Relaxed structures: BaSrZn2SiSn

One point defect at a time was put into BaSrZn2SiSn: Zn vacancy (next to 3 Sn); Zn-on-Sn antisite; Zn interstitial. The perfect cell has 24 atoms. Its lattice was held, and the atoms relaxed.

A neutral Zn vacancy (next to 3 Sn) in BaSrZn2SiSn (P3m1), 24-atom cell, relaxed in r2SCAN:
{"group": "P3m1", "cell": {"a": 8.964, "c": 9.558}, "sites": [["Ba", "1c", "2/3", "1/3", 0.002], ["Ba", "3d", 0.1657, 0.3313, 0.9979], ["Si", "1a", 0, 0, 0.2479], ["Si", "3d", 0.001, 0.5005, 0.2471], ["Sn", "1b", "1/3", "2/3", 0.7272], ["Sn", "3d", 0.3268, 0.1634, 0.727], ["Sr", "1c", "2/3", "1/3", 0.4764], ["Sr", "3d", 0.1656, 0.3311, 0.4785], ["Zn", "1b", "1/3", "2/3", 0.253], ["Zn", "3d", 0.333, 0.1665, 0.2527], ["Zn", "3d", 0.5008, 0.0017, 0.7244]]}

A neutral Zn vacancy (next to 3 Sn) in BaSrZn2SiSn (P3m1), 24-atom cell, relaxed in PBEsol:
{"group": "P3m1", "cell": {"a": 8.896, "c": 9.348}, "sites": [["Ba", "1c", "2/3", "1/3", 0.0019], ["Ba", "3d", 0.166, 0.3319, 0.9994], ["Si", "1a", 0, 0, 0.2467], ["Si", "3d", 0.0008, 0.5004, 0.2462], ["Sn", "1b", "1/3", "2/3", 0.7272], ["Sn", "3d", 0.3225, 0.1613, 0.7267], ["Sr", "1c", "2/3", "1/3", 0.4768], ["Sr", "3d", 0.1659, 0.3319, 0.4773], ["Zn", "1b", "1/3", "2/3", 0.2535], ["Zn", "3d", 0.3331, 0.1665, 0.253], ["Zn", "3d", 0.5012, 0.0025, 0.7251]]}

A neutral Zn-on-Sn antisite in BaSrZn2SiSn (P3m1), 24-atom cell, relaxed in r2SCAN:
{"group": "P3m1", "cell": {"a": 8.964, "c": 9.558}, "sites": [["Ba", "1b", "1/3", "2/3", 0.997], ["Ba", "3d", 0.3318, 0.1659, 0.9997], ["Si", "1c", "2/3", "1/3", 0.2456], ["Si", "3d", 0.1671, 0.3342, 0.2469], ["Sn", "3d", 0.0012, 0.5006, 0.7262], ["Sr", "1b", "1/3", "2/3", 0.479], ["Sr", "3d", 0.3329, 0.1665, 0.4777], ["Zn", "1a", 0, 0, 0.2566], ["Zn", "1a", 0, 0, 0.7228], ["Zn", "1c", "2/3", "1/3", 0.7254], ["Zn", "3d", 0.0009, 0.5004, 0.2527], ["Zn", "3d", 0.1591, 0.3182, 0.726]]}

A neutral Zn-on-Sn antisite in BaSrZn2SiSn (P3m1), 24-atom cell, relaxed in PBEsol:
{"group": "P3m1", "cell": {"a": 8.896, "c": 9.348}, "sites": [["Ba", "1b", "1/3", "2/3", 0.9992], ["Ba", "3d", 0.332, 0.166, 0.9995], ["Si", "1c", "2/3", "1/3", 0.2444], ["Si", "3d", 0.1667, 0.3333, 0.2467], ["Sn", "3d", 0.0018, 0.5009, 0.7262], ["Sr", "1b", "1/3", "2/3", 0.4777], ["Sr", "3d", 0.3334, 0.1667, 0.4781], ["Zn", "1a", 0, 0, 0.2564], ["Zn", "1a", 0, 0, 0.7217], ["Zn", "1c", "2/3", "1/3", 0.7263], ["Zn", "3d", 0.0001, 0.5, 0.2524], ["Zn", "3d", 0.1597, 0.3193, 0.7266]]}

A neutral Zn interstitial in BaSrZn2SiSn (P3m1), 24-atom cell, relaxed in r2SCAN:
{"group": "P3m1", "cell": {"a": 8.964, "c": 9.558}, "sites": [["Ba", "1c", "2/3", "1/3", 0.0028], ["Ba", "3d", 0.1663, 0.3327, 0.0087], ["Si", "1a", 0, 0, 0.2891], ["Si", "3d", 0.5015, 0.003, 0.2492], ["Sn", "1b", "1/3", "2/3", 0.7485], ["Sn", "3d", 0.3265, 0.1632, 0.7169], ["Sr", "1c", "2/3", "1/3", 0.4846], ["Sr", "3d", 0.1833, 0.3666, 0.4782], ["Zn", "1a", 0, 0, 0.5564], ["Zn", "1a", 0, 0, 0.8103], ["Zn", "1b", "1/3", "2/3", 0.2414], ["Zn", "3d", 0.336, 0.168, 0.2649], ["Zn", "3d", 0.5005, 0.0011, 0.7312]]}

A neutral Zn interstitial in BaSrZn2SiSn (P3m1), 24-atom cell, relaxed in PBEsol:
{"group": "P3m1", "cell": {"a": 8.896, "c": 9.348}, "sites": [["Ba", "1c", "2/3", "1/3", 0.0022], ["Ba", "3d", 0.1666, 0.3332, 0.0114], ["Si", "1a", 0, 0, 0.2826], ["Si", "3d", 0.502, 0.004, 0.2488], ["Sn", "1b", "1/3", "2/3", 0.7516], ["Sn", "3d", 0.3241, 0.162, 0.7157], ["Sr", "1c", "2/3", "1/3", 0.4848], ["Sr", "3d", 0.1842, 0.3683, 0.4775], ["Zn", "1a", 0, 0, 0.5523], ["Zn", "1a", 0, 0, 0.8142], ["Zn", "1b", "1/3", "2/3", 0.2388], ["Zn", "3d", 0.3357, 0.1678, 0.2647], ["Zn", "3d", 0.5007, 0.0015, 0.7332]]}
